Relaxed structures: NaLiNb2O6

Biaxial strain was applied to NaLiNb2O6 in the (0001) plane. Positive strain is tensile. Indices refer to the conventional cell of the ordered crystal (R3). The atoms and the rest of the lattice relaxed, so that the only stress is the imposed one.

NaLiNb2O6 (R3), -1.2% biaxial strain in the (0001) plane, relaxed in PBEsol (VASP):
{"group": "R3", "cell": {"a": 5.271, "c": 13.906}, "sites": [["Li", "3a", 0, 0, 0.2857], ["Na", "3a", 0, 0, 0.7645], ["Nb", "3a", 0, 0, 0.5014], ["Nb", "3a", 0, 0, 0.9973], ["O", "9b", 0.0552, 0.7176, 0.5668], ["O", "9b", 0.0917, 0.3443, 0.0648]]}

NaLiNb2O6 (R3), -2.4% biaxial strain in the (0001) plane, relaxed in PBEsol (VASP):
{"group": "R3", "cell": {"a": 5.207, "c": 14.023}, "sites": [["Li", "3a", 0, 0, 0.2862], ["Na", "3a", 0, 0, 0.7667], ["Nb", "3a", 0, 0, 0.5012], ["Nb", "3a", 0, 0, 0.9967], ["O", "9b", 0.0493, 0.7107, 0.5664], ["O", "9b", 0.0895, 0.3451, 0.0646]]}

NaLiNb2O6 (R3), -3.6% biaxial strain in the (0001) plane, relaxed in PBEsol (VASP):
{"group": "R3", "cell": {"a": 5.143, "c": 14.15}, "sites": [["Li", "3a", 0, 0, 0.2871], ["Na", "3a", 0, 0, 0.7691], ["Nb", "3a", 0, 0, 0.5011], ["Nb", "3a", 0, 0, 0.9961], ["O", "9b", 0.0437, 0.7043, 0.5658], ["O", "9b", 0.0876, 0.3458, 0.0642]]}

NaLiNb2O6 (R3), -3.6% biaxial strain in the (0001) plane, other dimensions held, relaxed in PBEsol (VASP):
{"group": "R3", "cell": {"a": 5.143, "c": 13.798}, "sites": [["Li", "3a", 0, 0, 0.2855], ["Na", "3a", 0, 0, 0.7672], ["Nb", "3a", 0, 0, 0.5011], ["Nb", "3a", 0, 0, 0.9959], ["O", "9b", 0.041, 0.7006, 0.5664], ["O", "9b", 0.0852, 0.3465, 0.0649]]}
